Relaxed structures: V3C2

In V3C2, a fraction x of the C atoms was replaced by B. Every composition used one cell of 10 atoms with 4 of these sites, and the atoms and the lattice relaxed.

V6BC3 (C2/m), relaxed in PBEsol:
{"group": "C2/m", "cell": {"a": 9.381, "b": 2.894, "c": 7.155, "beta": 90.36}, "sites": [["B", "2a", 0, 0, 0], ["C", "2c", 0, 0, 0.5], ["C", "4i", 0.24, 0.5, 0.2497], ["V", "4i", 0.0898, 0, 0.2544], ["V", "4i", 0.1392, 0.5, 0.571], ["V", "4i", 0.144, 0.5, 0.9259]]}

V3BC (Cmcm), relaxed in PBEsol:
{"group": "Cmcm", "cell": {"a": 2.93, "b": 9.304, "c": 7.249}, "sites": [["B", "4c", 0, 0.2574, 0.25], ["C", "4a", 0, 0, 0], ["V", "4c", 0, 0.0763, 0.75], ["V", "8f", 0, 0.3602, 0.5631]]}

V6B3C (C2/m), relaxed in PBEsol:
{"group": "C2/m", "cell": {"a": 9.326, "b": 2.943, "c": 7.359, "beta": 90.31}, "sites": [["B", "2c", 0, 0, 0.5], ["B", "4i", 0.2435, 0.5, 0.752], ["C", "2a", 0, 0, 0], ["V", "4i", 0.0763, 0, 0.7546], ["V", "4i", 0.1398, 0.5, 0.0624], ["V", "4i", 0.1452, 0.5, 0.4354]]}

V3B2 (Cmcm), relaxed in PBEsol:
{"group": "Cmcm", "cell": {"a": 2.996, "b": 9.091, "c": 7.551}, "sites": [["B", "4a", 0, 0, 0], ["B", "4c", 0, 0.2536, 0.25], ["V", "4c", 0, 0.0718, 0.75], ["V", "8f", 0, 0.3536, 0.5647]]}
